Monoclinic Cu4TiGeSe3S3 from first principles

This crystal was derived from Cu2GeSe3 (Imm2) by replacing 50% of the Ge by Ti in an ordered pattern, then making a 1 + 1 superlattice of Se and S (001) planes (on the ordered crystal's own axes).

We optimised the atoms and lattice with plane-wave r2SCAN in VASP, keeping the symmetry. We then ran the hybrid HSE06 (VASP) on the result. For comparison we relaxed it with PBEsol (VASP).

Computing times, on virtual CPUs of a shared Intel Xeon server
Method | k-points | One run
r2SCAN (VASP) | 5×5×4 | not given
r2SCAN (GPAW) | 5×5×4 | 15 min on 8 CPUs
PBEsol (VASP) | 5×5×4 | not given
SCAN (VASP) | 5×5×4 | not given
HSE06 (VASP) | 3×3×2 | not given
One run is the wall time to compute the 12-atom cell from scratch, at fixed geometry with those k-points, plus any analysis of its bands, orbitals and charges, which differs between methods.

The formation energy's elemental references include the S8 molecule.

data_Cu4TiGeSe3S3
_symmetry_space_group_name_H-M 'Cm'
_symmetry_Int_Tables_number 8
_cell_length_a 6.719
_cell_length_b 11.355
_cell_length_c 6.592
_cell_angle_alpha 90
_cell_angle_beta 108.43
_cell_angle_gamma 90
loop_
_atom_site_label
_atom_site_fract_x
_atom_site_fract_y
_atom_site_fract_z
Cu1 0.4993 0.3338 0.4706
Cu2 0.4959 0.1689 0.0211
Ti1 0.0026 0 0.0334
Ge1 0.4925 0 0.5161
S1 0.3815 0 0.1465
Se1 0.8753 0 0.6335
S2 0.3549 0.3357 0.116
Se2 0.3701 0.1726 0.6314

Ti has 3 S at 2.26 to 2.42 and 1 Se at 2.50 Å; Ge has 1 S at 2.31 and 3 Se at 2.34 to 2.44 Å.

At 0 K, the machine-learned potential PET-MAD-S 1.6 finds no imaginary vibration at the zone centre.

Property | Method and value
Band gap (eV) | r2SCAN gives 0.26, HSE06 gives 0.86, PBEsol gives 0.05
Formation energy (eV/atom) | r2SCAN gives −0.583, PBEsol gives −0.478
Volume per atom (Å³) | r2SCAN gives 19.88, PBEsol gives 19.30

The r2SCAN gap is so narrow that the bands may be crossed or inverted.